Relaxed structures: Ti2WNiSi4

Biaxial strain was applied to Ti2WNiSi4 in the (100) plane. Positive strain is tensile. Indices refer to the conventional cell of the ordered crystal (Pm). The atoms and the rest of the lattice relaxed, so that the only stress is the imposed one.

Ti2WNiSi4 (Pm), -1% biaxial strain in the (100) plane, relaxed in PBEsol (VASP):
{"group": "Pm", "cell": {"a": 5.023, "b": 3.618, "c": 6.027, "beta": 96.83}, "sites": [["Ni", "1b", 0.4424, 0.5, 0.6307], ["Si", "1a", 0.1824, 0, 0.5033], ["Si", "1a", 0.3085, 0, 0.9279], ["Si", "1b", 0.6073, 0.5, 0.0361], ["Si", "1b", 0.8799, 0.5, 0.553], ["Ti", "1a", 0.6339, 0, 0.3232], ["Ti", "1b", 0.1225, 0.5, 0.195], ["W", "1a", 0.823, 0, 0.8308]]}

Ti2WNiSi4 (Pm), -2% biaxial strain in the (100) plane, relaxed in PBEsol (VASP):
{"group": "Pm", "cell": {"a": 5.084, "b": 3.581, "c": 5.964, "beta": 96.17}, "sites": [["Ni", "1b", 0.4437, 0.5, 0.6366], ["Si", "1a", 0.1782, 0, 0.504], ["Si", "1a", 0.3123, 0, 0.9226], ["Si", "1b", 0.6089, 0.5, 0.0367], ["Si", "1b", 0.874, 0.5, 0.5498], ["Ti", "1a", 0.6286, 0, 0.3243], ["Ti", "1b", 0.1239, 0.5, 0.1926], ["W", "1a", 0.8304, 0, 0.8334]]}

Ti2WNiSi4 (Pm), -3% biaxial strain in the (100) plane, relaxed in PBEsol (VASP):
{"group": "Pm", "cell": {"a": 5.145, "b": 3.545, "c": 5.904, "beta": 95.69}, "sites": [["Ni", "1b", 0.4465, 0.5, 0.64], ["Si", "1a", 0.1758, 0, 0.5047], ["Si", "1a", 0.3139, 0, 0.919], ["Si", "1b", 0.609, 0.5, 0.0368], ["Si", "1b", 0.8709, 0.5, 0.5476], ["Ti", "1a", 0.6242, 0, 0.3256], ["Ti", "1b", 0.1242, 0.5, 0.1905], ["W", "1a", 0.8356, 0, 0.8359]]}

Ti2WNiSi4 (Pm), -3% biaxial strain in the (100) plane, other dimensions held, relaxed in PBEsol (VASP):
{"group": "Pm", "cell": {"a": 4.962, "b": 3.545, "c": 5.905, "beta": 97.45}, "sites": [["Ni", "1b", 0.4415, 0.5, 0.632], ["Si", "1a", 0.1823, 0, 0.5], ["Si", "1a", 0.3087, 0, 0.9252], ["Si", "1b", 0.606, 0.5, 0.0391], ["Si", "1b", 0.8833, 0.5, 0.5536], ["Ti", "1a", 0.6335, 0, 0.325], ["Ti", "1b", 0.1225, 0.5, 0.1924], ["W", "1a", 0.8222, 0, 0.8327]]}
